Relaxed structures: La2Pd4Pt2Ga

In La2Pd4Pt2Ga, every Ga atom was replaced by Al, Si or In. Each began in the structure of La2Pd4Pt2Ga, and the atoms and the lattice relaxed within its symmetry.

La2Pd4Pt2Al (C2/m), relaxed in PBEsol (VASP):
{"group": "C2/m", "cell": {"a": 9.756, "b": 5.699, "c": 6.181, "beta": 104.33}, "sites": [["Al", "2a", 0, 0, 0], ["La", "4i", 0.1436, 0.5, 0.8339], ["Pd", "8j", 0.1325, 0.2566, 0.3176], ["Pt", "4i", 0.1232, 0, 0.6964]]}

La2Pd4Pt2Si (C2/m), relaxed in PBEsol (VASP):
{"group": "C2/m", "cell": {"a": 9.73, "b": 5.704, "c": 6.074, "beta": 103.74}, "sites": [["La", "4i", 0.1421, 0.5, 0.8337], ["Pd", "8j", 0.1319, 0.2524, 0.3148], ["Pt", "4i", 0.1259, 0, 0.7072], ["Si", "2a", 0, 0, 0]]}

La2Pd4Pt2In (C2/m), relaxed in PBEsol (VASP):
{"group": "C2/m", "cell": {"a": 9.813, "b": 5.701, "c": 6.45, "beta": 104.32}, "sites": [["In", "2a", 0, 0, 0], ["La", "4i", 0.1428, 0.5, 0.8259], ["Pd", "8j", 0.1339, 0.2604, 0.3295], ["Pt", "4i", 0.1252, 0, 0.6838]]}
